In4GaAlNP5 (Cm)

In4GaAlNP5 was derived from In5AlNP5 (Cm; itself made from InP by substitution) by replacing 20% of the In by Ga in an ordered pattern.

Method
We optimised the atoms and lattice with plane-wave r2SCAN in our DFT code, keeping the symmetry. For comparison we relaxed it with the hybrid r2SCAN0 (our DFT code) and PBEsol (our DFT code).

Computing times, on virtual CPUs of a shared AMD EPYC server
Method | k-points | One run
r2SCAN (our DFT code) | 7×4×7 | 3.2 min on 1 CPU
PBEsol (our DFT code) | 7×4×7 | 89 s on 1 CPU
r2SCAN0 (our DFT code) | 4×3×4 | 3.2 min on 2 CPUs
HSE06 (VASP) | 4×2×4 | not given
One run is the wall time to compute the 12-atom cell from scratch, at fixed geometry with those k-points, plus any analysis of its bands, orbitals and charges, which differs between methods. Semilocal runs correct the energies, forces and stresses of r2SCAN0 (our DFT code) for a coarse k-mesh, and a single run's time leaves them out.

A machine-learned potential finds that this structure, once disturbed, distorts and gains at least 12 meV per atom. The formation energy's elemental references include orthorhombic P. r2SCAN0 is a global hybrid on r2SCAN. r2SCAN0 typically makes a semiconductor's gap 0.7 eV too wide.

Structure
Monoclinic, Cm (No. 8), with a = 20.676 Å, b = 3.954 Å, c = 6.880 Å, β = 109.2°
N 2a (0.4615, 0, 0.116)
Al 2a (0.8358, 0, 0.499)
P 2a (0.6218, 0, 0.622), 2a (0.2995, 0, 0.619), 2a (0.9548, 0, 0.636), 2a (0.1126, 0, 0.125), 2a (0.7963, 0, 0.138)
Ga 2a (0.9911, 0, 0.015)
In 2a (0.6638, 0, 0.004), 2a (0.3486, 0, 0.010), 2a (0.4929, 0, 0.460), 2a (0.1713, 0, 0.507)

Al has 4 P at 2.33 to 2.36 Å; Ga has 2 N at 2.24 and 2 P at 2.37 to 2.47 Å.

Stability
At 0 K, r2SCAN finds it unstable, with imaginary vibration at the zone centre (down to 91i cm⁻¹).

Properties
Property | Method and value
Band gap (eV) | r2SCAN gives 0.00, r2SCAN0 gives 0.79, PBEsol gives 0.00
Formation energy (eV/atom) | r2SCAN gives −0.295, PBEsol gives −0.161
Volume per atom (Å³) | r2SCAN gives 22.13, r2SCAN0 gives 21.75, PBEsol gives 21.87

It has no band gap in r2SCAN.